Relaxed structures: MgZnO2

In MgZnO2, one Mg atom in 8 was replaced by Al or In. All runs used one cell of 32 atoms, in which the atoms and the lattice relaxed.

Al substituting for Mg in MgZnO2 (Pmc21), 1 in 8, relaxed in PBEsol (VASP):
32
Lattice="5.1891 0 5.6081 5.1821 0 -5.6016 5.1856 6.5318 0.0033" pbc="T T T"
O 8.391 4.883 -4.67
Zn 7.774 3.238 -3.752
O 5.787 0.016 -3.739
Zn 5.201 3.28 -1.865
O 8.403 6.528 -1.872
Zn 10.387 6.517 -1.862
O 8.328 0.134 -1.775
O 8.328 3.132 -1.775
Zn 10.389 3.253 -1.847
Mg 2.595 1.633 -0.97
O 5.968 1.633 -0.909
Al 7.772 1.633 -0.946
O 5.798 4.906 -0.911
Mg 7.783 4.892 -0.946
O 10.983 4.891 -0.908
Mg 12.969 4.905 -0.943
O 8.347 1.633 0.767
O 3.246 1.633 0.896
O 8.394 4.915 0.935
Mg 5.215 1.633 0.961
Mg 10.362 1.633 0.953
Mg 5.191 4.903 0.97
Mg 10.376 4.895 0.974
Zn 2.592 0.028 1.85
O 5.786 0 1.876
O 5.786 3.265 1.876
Zn 7.77 3.286 1.864
O 10.977 3.25 1.869
Zn 12.956 6.511 1.867
O 8.406 3.269 3.733
Zn 5.207 0.013 3.755
O 5.814 1.633 4.698

In substituting for Mg in MgZnO2 (Pmc21), 1 in 8, relaxed in PBEsol (VASP):
32
Lattice="5.2257 0 5.6553 5.2243 0 -5.6539 5.225 6.5929 0.0007" pbc="T T T"
O 8.468 4.959 -4.741
Zn 7.832 3.322 -3.82
O 11.07 6.573 -3.763
Zn 5.187 3.34 -1.899
Zn 10.528 3.308 -1.881
O 8.508 3.378 -1.938
Zn 10.412 6.549 -1.899
O 13.733 6.511 -1.938
O 8.428 6.59 -1.872
Mg 2.624 1.648 -0.972
In 7.837 1.648 -0.962
Mg 13.062 4.926 -0.956
Mg 7.837 4.963 -0.956
O 5.716 1.648 -0.921
O 5.856 4.934 -0.919
O 11.081 4.955 -0.918
O 3.196 1.648 0.933
O 8.468 4.931 0.914
Mg 5.178 1.648 1.01
O 8.519 1.648 1.034
Mg 10.521 1.648 0.998
Mg 5.231 4.938 0.966
Mg 10.456 4.951 0.966
Zn 7.833 6.567 1.834
O 5.842 0.005 1.871
O 5.842 3.291 1.871
Zn 7.834 3.33 1.903
O 11.071 3.316 1.891
Zn 13.059 6.56 1.903
O 8.429 3.299 3.783
Zn 10.528 6.581 3.774
O 5.844 1.648 4.737
